Relaxed structures: Na5InGe2

A uniaxial stress strained Na5InGe2 along [100]. Positive strain is tensile. Indices refer to the conventional cell of the ordered crystal (P21/m). The atoms and the rest of the lattice relaxed, so that the only stress is the imposed one.

Na5InGe2 (P21/m), -0.8% uniaxial strain along [100], relaxed in PBEsol (VASP):
{"group": "P2_1/m", "cell": {"a": 5.712, "b": 9.309, "c": 8.309, "beta": 96.39}, "sites": [["Ge", "2e", 0.0353, 0.75, 0.8323], ["Ge", "2e", 0.4414, 0.25, 0.6364], ["In", "2e", 0.3238, 0.75, 0.0852], ["Na", "2e", 0.0794, 0.75, 0.4835], ["Na", "4f", 0.1679, 0.069, 0.8742], ["Na", "4f", 0.4049, 0.0738, 0.3122]]}

Na5InGe2 (P21/m), +0.8% uniaxial strain along [100], relaxed in PBEsol (VASP):
{"group": "P2_1/m", "cell": {"a": 5.804, "b": 9.287, "c": 8.27, "beta": 96.65}, "sites": [["Ge", "2e", 0.0305, 0.75, 0.8339], ["Ge", "2e", 0.4406, 0.25, 0.6359], ["In", "2e", 0.3196, 0.75, 0.0867], ["Na", "2e", 0.0816, 0.75, 0.4845], ["Na", "4f", 0.1711, 0.0686, 0.8746], ["Na", "4f", 0.4004, 0.0727, 0.3127]]}

Na5InGe2 (P21/m), +1.6% uniaxial strain along [100], relaxed in PBEsol (VASP):
{"group": "P2_1/m", "cell": {"a": 5.85, "b": 9.277, "c": 8.249, "beta": 96.8}, "sites": [["Ge", "2e", 0.0267, 0.75, 0.8353], ["Ge", "2e", 0.4401, 0.25, 0.6356], ["In", "2e", 0.3178, 0.75, 0.0872], ["Na", "2e", 0.0833, 0.75, 0.4858], ["Na", "4f", 0.1723, 0.0682, 0.8742], ["Na", "4f", 0.3971, 0.0718, 0.3131]]}

Na5InGe2 (P21/m), +1.6% uniaxial strain along [100], other dimensions held, relaxed in PBEsol (VASP):
{"group": "P2_1/m", "cell": {"a": 5.85, "b": 9.297, "c": 8.293, "beta": 96.63}, "sites": [["Ge", "2e", 0.0288, 0.75, 0.8356], ["Ge", "2e", 0.4421, 0.25, 0.6365], ["In", "2e", 0.3176, 0.75, 0.0872], ["Na", "2e", 0.0818, 0.75, 0.4857], ["Na", "4f", 0.1728, 0.0684, 0.8749], ["Na", "4f", 0.397, 0.072, 0.3135]]}
